Trigonal Nb6Pd7 from first principles

Nb6Pd7 was derived from Nb6Ni7 (R-3m) by replacing Ni by Pd.

The DFT code relaxed the cell in r2SCAN, with the DFT code's soft PAW datasets, plane waves to 500 eV, Gaussian smearing of 0.1 eV. That geometry also served for the hybrid HSE06. A copy was also relaxed with PBEsol and the machine-learned potential PET-OMat-S.

Computing times, on virtual CPUs of a shared AMD EPYC server
Method | k-points | One run
r2SCAN | 8×8×8 | 2.2 min on 1 CPU
PBEsol | 8×8×8 | 79 s on 1 CPU
r2SCAN+rVV10 | 8×8×8 | 46 s on 2 CPUs
HSE06 | 8×8×8 | 74 s on 16 CPUs
PET-OMat-S | n/a | under 1 s on 1 CPU
One run is the wall time to compute the 13-atom cell from scratch, at fixed geometry with those k-points, plus any analysis of its bands, orbitals and charges, which differs between methods.

HSE06 tends to make a metal's bands too wide and its moments too large, so a GGA is often nearer to measurement. The density of states is a broadened average over interpolated bands, and can be 20% or more from the value at the Fermi level itself.

The crystal is trigonal (R-3m). Its primitive cell in fractional coordinates:
a, b, c = 5.189, 5.189, 9.607 Å; α, β, γ = 90°, 105.67°, 120°
Pd 0 0 0
Pd 0.6734 0.0881 0.7615
Pd 0.3266 0.9119 0.2385
Pd 0.6734 0.5852 0.7615
Pd 0.3266 0.4148 0.2385
Pd 0.1763 0.0881 0.7615
Pd 0.8237 0.9119 0.2385
Nb 0.3363 0.1682 0.5045
Nb 0.6637 0.8318 0.4955
Nb 0.693 0.3465 0.0395
Nb 0.307 0.6535 0.9605
Nb 0.9083 0.4542 0.3625
Nb 0.0917 0.5458 0.6375

Formation energy (eV/atom): r2SCAN gives −0.164, PBEsol gives −0.188, PET-OMat-S gives −0.178
Volume per atom (Å³): r2SCAN gives 16.37, PBEsol gives 16.02, PET-OMat-S gives 16.74
Bulk modulus (GPa): PET-OMat-S gives 180
Density of states within 0.4 eV of E_F (states/eV per atom): r2SCAN gives 1.03, HSE06 gives 0.87, PBEsol gives 1.04

It has no band gap in r2SCAN, and the states at the Fermi level are mainly Nb d and Pd d. It has none in HSE06 either.

At 0 K, PET-OMat-S finds no imaginary vibration in a supercell of 52 atoms.